Relaxed structures: W4Mo2C3

One point defect at a time was put into W4Mo2C3: C vacancy (site 1 of 2); W vacancy (site 1 of 3); Mo-on-W antisite (site 3 of 3). The perfect cell has 27 atoms. Its lattice was held, and the atoms relaxed.

W4Mo2C3 (Cm), relaxed in r2SCAN+SOC:
{"group": "Cm", "cell": {"a": 5.225, "b": 9.033, "c": 4.748, "beta": 90.09}, "sites": [["C", "2a", 0.0011, 0, 0.001], ["C", "4b", 0.0004, 0.3342, 0.5], ["Mo", "4b", 0.3335, 0.3343, 0.2479], ["W", "2a", 0.1647, 0.5, 0.758], ["W", "2a", 0.334, 0, 0.2459], ["W", "4b", 0.1662, 0.1662, 0.7496]]}

A neutral C vacancy (site 1 of 2) in W4Mo2C3 (Cm), 27-atom cell, relaxed in r2SCAN:
26
Lattice="-2.6181 -4.5191 4.7462 2.6181 -4.5191 -4.7462 5.2261 0 4.7406" pbc="T T T"
W 0.84 -7.577 -1.169
W 3.482 -6.026 -1.186
W 0.874 -4.519 -1.155
W 6.139 -4.519 -1.151
W 3.482 -3.012 -1.186
W 0.84 -1.461 -1.169
C 2.625 -4.519 0.008
Mo 1.736 -6.026 1.182
W 4.379 -4.519 1.173
Mo 1.736 -3.012 1.182
C 2.613 -7.567 2.369
C -0.027 -6.028 2.376
C 5.252 -6.032 2.369
C -0.027 -3.011 2.376
C 5.252 -3.006 2.369
C 2.613 -1.471 2.369
W 3.488 -6.034 3.547
W 3.488 -3.005 3.547
W 0.855 -4.519 3.585
C 2.617 -4.519 4.74
Mo 4.378 -7.566 5.909
Mo 1.738 -6.02 5.911
W -0.907 -4.519 5.899
W 4.355 -4.519 5.904
Mo 1.738 -3.018 5.911
Mo 4.378 -1.472 5.909

A neutral C vacancy (site 1 of 2) in W4Mo2C3 (Cm), 27-atom cell, relaxed in PBEsol:
26
Lattice="-2.6008 -4.4938 4.7351 2.6008 -4.4938 -4.7351 5.1994 0 4.7338" pbc="T T T"
W 0.836 -7.533 -1.164
W 3.461 -5.991 -1.18
W 0.87 -4.494 -1.155
W 3.461 -2.996 -1.18
W 0.836 -1.455 -1.164
W 6.105 -4.494 -1.147
C 2.607 -4.494 0.016
Mo 1.726 -5.996 1.181
W 4.357 -4.494 1.172
Mo 1.726 -2.991 1.181
C 2.6 -7.523 2.363
C -0.025 -5.996 2.368
C 5.225 -6.001 2.364
C -0.025 -2.991 2.368
C 5.225 -2.987 2.364
C 2.6 -1.464 2.363
W 3.471 -6.003 3.544
W 3.471 -2.985 3.544
W 0.851 -4.494 3.576
C 2.602 -4.494 4.729
Mo 4.355 -7.521 5.9
Mo 1.733 -5.986 5.903
W -0.901 -4.494 5.886
W 4.331 -4.494 5.896
Mo 1.733 -3.001 5.903
Mo 4.355 -1.467 5.9

A neutral W vacancy (site 1 of 3) in W4Mo2C3 (Cm), 27-atom cell, relaxed in r2SCAN:
26
Lattice="-2.6181 -4.5191 4.7462 2.6181 -4.5191 -4.7462 5.2261 0 4.7406" pbc="T T T"
W 0.865 -7.566 -1.206
W 6.123 -4.53 -1.18
W 0.866 -1.506 -1.211
W 0.852 -4.5 -1.117
W 3.478 -2.99 -1.147
C 2.627 -4.527 -0.052
C 0.028 -0.045 0.063
Mo 1.77 -5.99 1.145
W 4.325 -4.529 1.136
Mo 1.725 -2.985 1.269
C 0.016 -6.017 2.331
C 5.216 -3.036 2.329
C 2.59 -7.535 2.387
C 5.244 -5.992 2.39
C -0.014 -2.98 2.419
C 2.571 -1.463 2.418
W 3.502 -2.958 3.537
W 3.472 -6.006 3.553
W 0.812 -4.518 3.567
C 2.591 -4.473 4.713
Mo 4.373 -7.565 5.941
Mo 1.733 -6.05 5.879
W -0.778 -4.525 5.875
W 4.378 -4.528 5.872
Mo 4.315 -1.593 5.879
Mo 1.774 -3.069 6.027

A neutral W vacancy (site 1 of 3) in W4Mo2C3 (Cm), 27-atom cell, relaxed in PBEsol:
26
Lattice="-2.6008 -4.4938 4.7351 2.6008 -4.4938 -4.7351 5.1994 0 4.7338" pbc="T T T"
W 0.862 -7.519 -1.201
W 6.087 -4.505 -1.176
W 0.863 -1.501 -1.205
W 0.85 -4.474 -1.122
W 3.456 -2.975 -1.148
C 2.618 -4.518 -0.06
C 0.023 -0.039 0.055
Mo 1.759 -5.958 1.149
W 4.3 -4.503 1.14
Mo 1.72 -2.974 1.253
C 0.016 -5.984 2.328
C 5.189 -3.015 2.327
C 2.579 -7.49 2.377
C 5.213 -5.963 2.38
C 0 -2.951 2.419
C 2.547 -1.463 2.419
W 3.478 -2.949 3.533
W 3.457 -5.977 3.552
W 0.82 -4.49 3.558
C 2.583 -4.458 4.716
Mo 4.348 -7.515 5.926
Mo 1.721 -6.011 5.877
W -0.783 -4.503 5.872
W 4.356 -4.494 5.87
Mo 4.303 -1.574 5.88
Mo 1.763 -3.046 6.007

A neutral Mo-on-W antisite (site 3 of 3) in W4Mo2C3 (Cm), 27-atom cell, relaxed in r2SCAN:
27
Lattice="-2.6181 -4.5191 4.7462 2.6181 -4.5191 -4.7462 5.2261 0 4.7406" pbc="T T T"
W 0.869 -7.537 -1.192
W 3.487 -6.038 -1.179
W 6.076 -4.519 -1.158
W 3.487 -3 -1.179
W 0.869 -1.501 -1.192
W 0.865 -4.519 -1.148
C 2.624 -4.519 0
Mo 1.746 -6.021 1.173
W 4.363 -4.519 1.164
Mo 1.746 -3.017 1.173
C 2.611 -7.535 2.375
C 0.002 -6.021 2.367
C 5.231 -6.016 2.369
C 0.002 -3.017 2.367
C 5.231 -3.022 2.369
C 2.611 -1.503 2.375
W 3.485 -6.016 3.56
W 0.873 -4.519 3.58
W 3.485 -3.022 3.56
C -2.614 -4.519 4.74
C 2.611 -4.519 4.76
Mo 4.357 -7.544 5.91
Mo 1.735 -6.022 5.922
Mo -0.88 -4.519 5.916
W 4.359 -4.519 5.908
Mo 1.735 -3.016 5.922
Mo 4.357 -1.494 5.91

A neutral Mo-on-W antisite (site 3 of 3) in W4Mo2C3 (Cm), 27-atom cell, relaxed in PBEsol:
27
Lattice="-2.6008 -4.4938 4.7351 2.6008 -4.4938 -4.7351 5.1994 0 4.7338" pbc="T T T"
W 0.863 -7.495 -1.187
W 3.465 -6 -1.177
W 0.865 -4.494 -1.153
W 6.05 -4.494 -1.157
W 3.465 -2.988 -1.177
W 0.863 -1.492 -1.187
C 2.605 -4.494 0.004
Mo 1.738 -5.986 1.175
W 4.335 -4.494 1.167
Mo 1.738 -3.001 1.175
C 2.598 -7.493 2.367
C 0.003 -5.989 2.361
C 5.203 -5.985 2.364
C 0.003 -2.999 2.361
C 5.203 -3.002 2.364
C 2.598 -1.494 2.367
W 3.466 -5.984 3.554
W 0.871 -4.494 3.57
W 3.466 -3.003 3.554
C -2.597 -4.494 4.735
C 2.597 -4.494 4.749
Mo 4.336 -7.501 5.905
Mo 1.73 -5.987 5.913
Mo -0.874 -4.494 5.908
W 4.334 -4.494 5.901
Mo 1.73 -3.001 5.913
Mo 4.336 -1.487 5.905

A neutral Mo-on-W antisite (site 3 of 3) in W4Mo2C3 (Cm), 27-atom cell, relaxed in r2SCAN+SOC:
27
Lattice="-2.6166 -4.5164 4.7504 2.6166 -4.5164 -4.7504 5.2214 0 4.7439" pbc="T T T"
W 0.868 -7.534 -1.194
W 3.484 -6.034 -1.18
W 0.867 -4.516 -1.152
W 6.073 -4.516 -1.161
W 3.484 -2.999 -1.18
W 0.868 -1.499 -1.194
C 2.621 -4.516 0.001
Mo 1.744 -6.017 1.175
W 4.358 -4.516 1.164
Mo 1.744 -3.015 1.175
C 2.608 -7.53 2.377
C 0.002 -6.018 2.369
C 5.226 -6.013 2.37
C 0.002 -3.015 2.369
C 5.226 -3.02 2.37
C 2.608 -1.502 2.377
W 3.482 -6.011 3.563
W 0.874 -4.516 3.581
W 3.482 -3.022 3.563
C -2.612 -4.516 4.744
C 2.608 -4.516 4.765
Mo 4.353 -7.541 5.915
Mo 1.732 -6.017 5.929
Mo -0.881 -4.516 5.922
W 4.354 -4.516 5.913
Mo 1.732 -3.015 5.929
Mo 4.353 -1.492 5.915
